Relaxed structures: KTaO3

In strained KTaO3, one O atom in 18 (site 1 of 2) was replaced by N, Cl or Br. All runs used one cell of 30 atoms, in which the atoms and the lattice normal to the strained plane relaxed.

N substituting for O (site 1 of 2) in KTaO3 (P4/mmm), under -1% of biaxial strain in the (001) plane, 1 in 18, spin-polarized, relaxed in PBE (VASP):
{"group": "C2/m", "cell": {"a": 11.37, "b": 7.976, "c": 9.031, "beta": 109.24}, "sites": [["K", "4f", 0.25, 0.25, 0.5], ["K", "8j", 0.0833, 0.2521, 0.8335], ["N", "2a", 0, 0, 0], ["O", "2b", 0, 0.5, 0], ["O", "4h", 0, 0.2495, 0.5], ["O", "4i", 0.0813, 0, 0.3299], ["O", "4i", 0.0836, 0.5, 0.3329], ["O", "4i", 0.1642, 0.5, 0.6638], ["O", "4i", 0.1661, 0, 0.6644], ["O", "4i", 0.2466, 0, 0.9988], ["O", "8j", 0.1713, 0.2521, 0.1708], ["Ta", "2c", 0, 0, 0.5], ["Ta", "2d", 0, 0.5, 0.5], ["Ta", "4i", 0.1664, 0.5, 0.1699], ["Ta", "4i", 0.1684, 0, 0.1669]]}

Cl substituting for O (site 1 of 2) in KTaO3 (P4/mmm), under -1% of biaxial strain in the (001) plane, 1 in 18, relaxed in PBE (VASP):
30
Lattice="-3.9882 3.9863 4.15 -3.9882 -3.9863 -4.15 0 -3.992 8.3056" pbc="T T T"
O -4.003 -4.099 -2.035
Ta -4.004 -3.993 -0.123
O -4.004 -2 -0.035
O -6.007 -0.086 -0.012
O -2 -0.086 -0.012
O -4.003 -5.966 0.147
K -6.007 -1.995 2.008
K -2 -1.995 2.008
O -4.004 -3.855 2.146
O -4.004 -0.038 2.126
K -5.912 1.945 2.107
K -2.095 1.945 2.107
Ta -4.003 -3.702 4.039
Ta -4.004 -0.012 4.034
Ta -4.004 3.733 4.043
O -5.995 -0.004 4.137
O -2.012 -0.004 4.137
O -5.986 -3.877 4.152
O -2.021 -3.877 4.152
O -4.003 1.895 4.275
Cl -4.003 -5.965 4.442
O -4.003 -1.89 4.383
K -6.023 -1.951 6.216
K -1.984 -1.951 6.216
O -4.003 -3.882 6.279
O -4.003 0.029 6.309
Ta -4.003 -3.988 8.174
Ta -4.004 0.017 8.21
O -4.004 -1.986 8.385
O -4.004 -0.078 10.458
